Relaxed structures: CaTlSCl

In CaTlSCl, every Tl atom was replaced by Na, Ag, In or Cs. Each began in the structure of CaTlSCl, and the atoms and the lattice relaxed within its symmetry.

CaTlSCl (R3m), relaxed in rVV10 (our DFT code):
{"group": "R3m", "cell": {"a": 4.086, "c": 23.193}, "sites": [["Ca", "3a", 0, 0, 0.1921], ["Cl", "3a", 0, 0, 0.7915], ["S", "3a", 0, 0, 0.5897], ["Tl", "3a", 0, 0, 0.0053]]}

CaTlSCl (R3m), relaxed in optPBE-vdW (VASP):
{"group": "R3m", "cell": {"a": 4.108, "c": 23.665}, "sites": [["Ca", "3a", 0, 0, 0.1928], ["Cl", "3a", 0, 0, 0.7935], ["S", "3a", 0, 0, 0.5893], ["Tl", "3a", 0, 0, 0.0031]]}

CaTlSCl (R3m), relaxed in LDA (GPAW):
{"group": "R3m", "cell": {"a": 3.964, "c": 22.611}, "sites": [["Ca", "3a", 0, 0, 0.1915], ["Cl", "3a", 0, 0, 0.7916], ["S", "3a", 0, 0, 0.5913], ["Tl", "3a", 0, 0, 0.0043]]}

CaTlSCl (R3m), relaxed in r2SCAN+rVV10+SOC (our DFT code):
{"group": "R3m", "cell": {"a": 4.036, "c": 23.342}, "sites": [["Ca", "3a", 0, 0, 0.8079], ["Cl", "3a", 0, 0, 0.2069], ["S", "3a", 0, 0, 0.4094], ["Tl", "3a", 0, 0, 0.9971]]}

CaNaSCl (R3m), unstable to distortion according to a learned potential, relaxed in rVV10 (our DFT code):
{"group": "R3m", "cell": {"a": 4.028, "c": 20.763}, "sites": [["Ca", "3a", 0, 0, 0.1961], ["Cl", "3a", 0, 0, 0.7773], ["Na", "3a", 0, 0, 0.0073], ["S", "3a", 0, 0, 0.5979]]}

CaNaSCl (R3m), unstable to distortion according to a learned potential, relaxed in optPBE-vdW (VASP):
{"group": "R3m", "cell": {"a": 4.041, "c": 20.894}, "sites": [["Ca", "3a", 0, 0, 0.1964], ["Cl", "3a", 0, 0, 0.7774], ["Na", "3a", 0, 0, 0.0071], ["S", "3a", 0, 0, 0.5977]]}

CaNaSCl (R3m), unstable to distortion according to a learned potential, relaxed in LDA (GPAW):
{"group": "R3m", "cell": {"a": 3.936, "c": 20.244}, "sites": [["Ca", "3a", 0, 0, 0.1955], ["Cl", "3a", 0, 0, 0.7775], ["Na", "3a", 0, 0, 0.0075], ["S", "3a", 0, 0, 0.5981]]}

CaAgSCl (R3m), unstable to distortion according to a learned potential, relaxed in rVV10 (our DFT code):
{"group": "R3m", "cell": {"a": 4.109, "c": 19.999}, "sites": [["Ag", "3a", 0, 0, 0.0106], ["Ca", "3a", 0, 0, 0.8034], ["Cl", "3a", 0, 0, 0.2129], ["S", "3a", 0, 0, 0.3945]]}

CaAgSCl (R3m), unstable to distortion according to a learned potential, relaxed in optPBE-vdW (VASP):
{"group": "R3m", "cell": {"a": 4.138, "c": 20.478}, "sites": [["Ag", "3a", 0, 0, 0.9843], ["Ca", "3a", 0, 0, 0.1977], ["Cl", "3a", 0, 0, 0.7908], ["S", "3a", 0, 0, 0.6058]]}

CaAgSCl (R3m), unstable to distortion according to a learned potential, relaxed in LDA (GPAW):
{"group": "R3m", "cell": {"a": 4.041, "c": 19.499}, "sites": [["Ag", "3a", 0, 0, 0.9793], ["Ca", "3a", 0, 0, 0.198], ["Cl", "3a", 0, 0, 0.7911], ["S", "3a", 0, 0, 0.6102]]}

CaInSCl (R3m), relaxed in rVV10 (our DFT code):
{"group": "R3m", "cell": {"a": 4.037, "c": 23.758}, "sites": [["Ca", "3a", 0, 0, 0.1917], ["Cl", "3a", 0, 0, 0.7942], ["In", "3a", 0, 0, 0.0016], ["S", "3a", 0, 0, 0.591]]}

CaInSCl (R3m), relaxed in optPBE-vdW (VASP):
{"group": "R3m", "cell": {"a": 4.056, "c": 24.368}, "sites": [["Ca", "3a", 0, 0, 0.1925], ["Cl", "3a", 0, 0, 0.7967], ["In", "3a", 0, 0, 0.999], ["S", "3a", 0, 0, 0.5904]]}

CaInSCl (R3m), relaxed in LDA (GPAW):
{"group": "R3m", "cell": {"a": 3.896, "c": 23.329}, "sites": [["Ca", "3a", 0, 0, 0.1913], ["Cl", "3a", 0, 0, 0.7941], ["In", "3a", 0, 0, 0.0008], ["S", "3a", 0, 0, 0.5924]]}

CaCsSCl (R3m), relaxed in rVV10 (our DFT code):
{"group": "R3m", "cell": {"a": 4.213, "c": 23.902}, "sites": [["Ca", "3a", 0, 0, 0.8056], ["Cl", "3a", 0, 0, 0.2122], ["Cs", "3a", 0, 0, 0.9858], ["S", "3a", 0, 0, 0.4178]]}

CaCsSCl (R3m), relaxed in optPBE-vdW (VASP):
{"group": "R3m", "cell": {"a": 4.24, "c": 24.143}, "sites": [["Ca", "3a", 0, 0, 0.8051], ["Cl", "3a", 0, 0, 0.2117], ["Cs", "3a", 0, 0, 0.9864], ["S", "3a", 0, 0, 0.4181]]}

CaCsSCl (R3m), relaxed in LDA (GPAW):
{"group": "R3m", "cell": {"a": 4.107, "c": 23.306}, "sites": [["Ca", "3a", 0, 0, 0.1935], ["Cl", "3a", 0, 0, 0.7884], ["Cs", "3a", 0, 0, 0.014], ["S", "3a", 0, 0, 0.5827]]}

CaCsSCl (R3m), relaxed in r2SCAN+rVV10+SOC (our DFT code):
{"group": "R3m", "cell": {"a": 4.188, "c": 23.909}, "sites": [["Ca", "3a", 0, 0, 0.1943], ["Cl", "3a", 0, 0, 0.7884], ["Cs", "3a", 0, 0, 0.0138], ["S", "3a", 0, 0, 0.5821]]}

CaCsSCl (R3m), held on the lattice of CaTlSCl, relaxed in r2SCAN+rVV10 (our DFT code):
{"group": "R3m", "cell": {"a": 4.041, "c": 23.304}, "sites": [["Ca", "3a", 0, 0, 0.1929], ["Cl", "3a", 0, 0, 0.7875], ["Cs", "3a", 0, 0, 0.0149], ["S", "3a", 0, 0, 0.5832]]}

CaCsSCl (R3m), held on the lattice of CaTlSCl, relaxed in rVV10 (our DFT code):
{"group": "R3m", "cell": {"a": 4.086, "c": 23.193}, "sites": [["Ca", "3a", 0, 0, 0.193], ["Cl", "3a", 0, 0, 0.7872], ["Cs", "3a", 0, 0, 0.0152], ["S", "3a", 0, 0, 0.5832]]}

CaCsSCl (R3m), held on the lattice of CaTlSCl, relaxed in optPBE-vdW (VASP):
{"group": "R3m", "cell": {"a": 4.108, "c": 23.665}, "sites": [["Ca", "3a", 0, 0, 0.1936], ["Cl", "3a", 0, 0, 0.7875], ["Cs", "3a", 0, 0, 0.0145], ["S", "3a", 0, 0, 0.5829]]}

CaCsSCl (R3m), held on the lattice of CaTlSCl, relaxed in LDA (GPAW):
{"group": "R3m", "cell": {"a": 3.964, "c": 22.613}, "sites": [["Ca", "3a", 0, 0, 0.1921], ["Cl", "3a", 0, 0, 0.7874], ["Cs", "3a", 0, 0, 0.0153], ["S", "3a", 0, 0, 0.5838]]}
